Computed properties of Rb2CsKAg4Se4 (C2/m)

Rb2CsKAg4Se4 was modelled from RbKAg2Te2 (P-3m1) by replacing 50% of the K by Cs in an ordered pattern, then replacing Te by Se.

Structure relaxed by HSE06 in our DFT code. Relaxed separately: r2SCAN (our DFT code), r2SCAN+SOC (our DFT code) and the machine-learned potential PET-OMat-S.

Computing times, on virtual CPUs of a shared AMD EPYC server
Method | k-points | One run
HSE06 (our DFT code) | 4×2×4 | 2 min on 2 CPUs
r2SCAN (our DFT code) | 5×3×5 | 1.9 min on 1 CPU
r2SCAN+SOC (our DFT code) | 5×3×5 | 76 s on 4 CPUs
SCAN+rVV10 (VASP) | 5×3×5 | not given
PET-OMat-S | n/a | under 1 s on 1 CPU
One run is the wall time to compute the 12-atom cell from scratch, at fixed geometry with those k-points, plus any analysis of its bands, orbitals and charges, which differs between methods. Semilocal runs correct the energies, forces and stresses of HSE06 (our DFT code) for a coarse k-mesh, and a single run's time leaves them out.

The HSE06 k-mesh is coarse, which can put its gap about 0.05 eV off.

Monoclinic, C2/m (No. 12), with a = 21.702 Å, b = 4.570 Å, c = 7.939 Å, β = 111.2°
Cs 2a (0, 0, 0)
K 2d (0, 1/2, 1/2)
Rb 4i (0.2503, 0, 0.250)
Ag 4i (0.1259, 0, 0.793), 4i (0.6258, 0, 0.295)
Se 4i (0.1232, 0, 0.460), 4i (0.3711, 0, 0.037)

At 0 K, HSE06 finds no imaginary vibration at the zone centre.

Property | Method and value
Band gap (eV) | HSE06 gives 1.05, r2SCAN gives 0.58, r2SCAN+SOC gives 0.56
Formation energy (eV/atom) | HSE06 gives −0.788, r2SCAN gives −0.809, PET-OMat-S gives −0.692
Volume per atom (Å³) | HSE06 gives 30.59, r2SCAN gives 30.00, r2SCAN+SOC gives 29.99, PET-OMat-S gives 31.23
Bulk modulus (GPa) | PET-OMat-S gives 26
Harmonic-mean electron mass (m_e) | r2SCAN gives 0.096
Harmonic-mean hole mass (m_e) | r2SCAN gives 0.18
Shear modulus (GPa) | PET-OMat-S gives 14
Debye temperature from elasticity (K) | PET-OMat-S gives 181

In HSE06 the gap is direct. Local-orbital LDA in the program CP2K disagrees on the band gap, giving 0.07 eV. LDA in the program VASP disagrees on the band gap, giving 0.07 eV. The hybrid DSH in the program VASP has no result, as it needs a permittivity, and no sound one was reached.